Computed properties of Co2FeSi (Pm-3m)

Co2FeSi was built from Co2FeSi (Fm-3m) by rearranging the Si and Fe atoms into a pattern of space group Pm-3m.

Structure relaxed by PBEsol in the program VASP. Also run on that structure: r2SCAN (GPAW). Relaxed separately: the machine-learned potential SevenNet-l3i5 and BEEF-vdW (VASP).

Computing times, on virtual CPUs of a shared Intel Xeon server
Method | k-points | One run
PBEsol (VASP) | 6×6×6 | not given
BEEF-vdW (VASP) | 6×6×6 | not given
r2SCAN (GPAW) | 6×6×6 | 8.2 min on 8 CPUs
SevenNet-l3i5 | n/a | 1.2 s on 1 CPU
PBEsol+DMFT (w2dynamics) | 6×6×6 | not given
One run is the wall time to compute the 16-atom cell from scratch, at fixed geometry with those k-points, plus any analysis of its bands, orbitals and charges, which differs between methods. DMFT's k-points and times are for primitive cells, which can have fewer atoms, and one run covers its bands and all the iterations of its loop.

BEEF-vdW is a GGA with nonlocal correlation for dispersion forces, fitted with surface chemistry in mind. The density of states is a broadened average over interpolated bands, and can be 20% or more from the value at the Fermi level itself. The spins were started parallel, and another order may lie lower.

The crystal is cubic (Pm-3m). Its primitive cell in POSCAR format:
Co2FeSi
1.0
0 0 -5.5366
0 -5.5366 0
-5.5366 0 0
Si Fe Co
4 4 8
Direct
0.5 0.5 0.5
0.5 0 0
0 0.5 0
0.5 0.5 0
0 0 0.5
0 0 0
0 0.5 0.5
0.5 0 0.5
0.7423 0.7423 0.7577
0.7423 0.2577 0.2423
0.2577 0.7423 0.2423
0.2577 0.2577 0.7577
0.2577 0.2577 0.2423
0.2577 0.7423 0.7577
0.7423 0.2577 0.7577
0.7423 0.7423 0.2423

Method | Formation energy (eV/atom) | Spin moment per atom (μB) | Volume per atom (Å³) | Density of states within 0.4 eV of E_F (states/eV per atom)
PBEsol | −0.358 | 1.18 | 10.61 | 0.83
SevenNet-l3i5 | −0.366 | n/a | 11.22 | n/a
r2SCAN | n/a | 1.41 | n/a | 0.41
BEEF-vdW | −0.301 | 1.25 | 11.11 | 0.76

It has no band gap in PBEsol, and the states at the Fermi level are mainly Co d and Fe d. Dynamical mean-field theory (PBEsol+DMFT in w2dynamics; U = 7.3 eV and J = 0.88 eV on Co d; U = 6.6 eV and J = 0.82 eV on Fe d) describes the paramagnet at 600 K. Such results depend on U and J. The paramagnet is a bad metal, in which d electrons of Fe scatter too strongly to form quasiparticles, so it has no mass enhancement. It has unscreened d moments of up to 2.5 μB.

A sample of this composition has been made, with a cell that fits Fm-3m (Balke et al., 2006).

At 0 K, SevenNet-l3i5 finds it unstable against strain. In PBEsol another ordering, of space group Fm-3m, lies 43 meV/atom lower.